Monoclinic Cs3Ag2I from first principles

Cs3Ag2I was derived from Cs3Au2I (Immm) by rearranging the I and Au atoms into a pattern of space group C2/c, then replacing Au by Ag.

We optimised the atoms and lattice with plane-wave HSE06 in VASP, keeping the symmetry. We then ran mTASK (VASP) on the result. For comparison we relaxed it with r2SCAN (VASP) and the machine-learned potential SevenNet-l3i5.

Computing times, on virtual CPUs of a shared Intel Xeon server
Method | k-points | One run
HSE06 (VASP) | 2×2×2 | not given
r2SCAN (VASP) | 4×4×3 | not given
mTASK (VASP) | 4×4×3 | not given
r2SCAN+D3(BJ) (GPAW) | 4×4×3 | 46 min on 8 CPUs
PBE0 (VASP) | 2×2×2 | not given
SevenNet-l3i5 | n/a | under 1 s on 1 CPU
One run is the wall time to compute the 12-atom cell from scratch, at fixed geometry with those k-points, plus any analysis of its bands, orbitals and charges, which differs between methods. Semilocal runs correct the energies, forces and stresses of HSE06 (VASP) for a coarse k-mesh, and a single run's time leaves them out.

Spin-orbit coupling is left out of the properties listed below, though the crystal holds I. The formation energy's elemental references include the I2 molecule. mTASK is a more strongly nonlocal form of the meta-GGA TASK, made for the gaps of low-dimensional materials. The HSE06 k-mesh is coarse, which can put its gap about 0.05 eV off.

Method | Band gap (eV) | Formation energy (eV/atom) | Volume per atom (Å³) | Harmonic-mean hole mass (m_e)
HSE06 | 2.07 | −0.500 | 60.05 | n/a
r2SCAN | 1.89 | −0.518 | 56.78 | 0.95
SevenNet-l3i5 | n/a | −0.480 | 62.48 | n/a
mTASK | 3.79 | n/a | n/a | n/a

In HSE06 the gap is direct in this ordered cell; the valence edge is mainly Ag s.

At 0 K, SevenNet-l3i5 finds it unstable, with imaginary vibration at the zone centre (down to 27i cm⁻¹).

The crystal is monoclinic (C2/c). Its primitive cell in fractional coordinates:
a, b, c = 9.6, 9.6, 9.579 Å; α, β, γ = 99.65°, 80.35°, 60.04°
I 0.7503 0.2503 0.75
I 0.5831 0.0831 0.25
Ag 0.2499 0.7499 0.25
Ag 0.0835 0.5835 0.75
Ag 0.4166 0.9166 0.75
Ag 0.9167 0.4167 0.25
Cs 0.9965 0.0017 0.9995
Cs 0.5017 0.4965 0.5005
Cs 0.1667 0.1667 0.5
Cs 0.6667 0.6667 0
Cs 0.3369 0.3316 0.0005
Cs 0.8316 0.8369 0.4995